Trigonal Mg2Cd3S2Se3 from first principles

Mg2Cd3S2Se3 was built from Hg2Zn3S2Se3 (R3m; itself made from ZnSe by substitution) by replacing Hg by Mg, then replacing Zn by Cd.

Structure relaxed by r2SCAN in a DFT program. Also run on that structure: the hybrid HSE06. Relaxed separately: PBEsol and the machine-learned potential PET-OMAD-S.

Computing times, on virtual CPUs of a shared Intel Xeon server
Method | k-points | One run
r2SCAN | 7×7×7 | 2.8 min on 2 CPUs
PBEsol | 7×7×7 | 3.3 min on 1 CPU
r2SCAN (second run) | 7×7×7 | 2.9 min on 1 CPU
HSE06 | 4×4×4 | 74 s on 4 CPUs
HISS | 4×4×4 | 86 s on 4 CPUs
PET-OMAD-S | n/a | under 1 s on 1 CPU
One run is the wall time to compute the 10-atom cell from scratch, at fixed geometry with those k-points, plus any analysis of its bands, orbitals and charges, which differs between methods.

The formation energy's elemental references include the S8 molecule.

Band gap (eV): r2SCAN gives 1.58, HSE06 gives 2.04, PBEsol gives 1.02
Formation energy (eV/atom): r2SCAN gives −1.082, PBEsol gives −0.871, PET-OMAD-S gives −0.868
Volume per atom (Å³): r2SCAN gives 26.37, PBEsol gives 25.89, PET-OMAD-S gives 25.90
Mean static permittivity: r2SCAN gives 8.3
Bulk modulus (GPa): PET-OMAD-S gives 52
Harmonic-mean electron mass (m_e): r2SCAN gives 0.175, PBEsol gives 0.128
Harmonic-mean hole mass (m_e): r2SCAN gives 0.41, PBEsol gives 0.31
Long-wavelength refractive index: r2SCAN gives 2.28

In r2SCAN the gap is direct; the valence edge is mainly Se p.

At 0 K, r2SCAN finds no imaginary vibration at the zone centre.

The crystal is trigonal (R3m). Its primitive cell in POSCAR format:
Mg2Cd3S2Se3
1.0
-4.2069 0 0
2.1035 -3.6433 0
2.1035 1.2144 17.2029
S Cd Se Mg
2 3 3 2
Direct
0.298 0.649 0.9471
0.7011 0.8506 0.5517
0.9961 0.998 0.9941
0.1996 0.5998 0.7994
0.8041 0.402 0.2061
0.4944 0.2472 0.7416
0.9068 0.4534 0.3602
0.0989 0.0495 0.1484
0.3948 0.1974 0.5922
0.6061 0.803 0.4091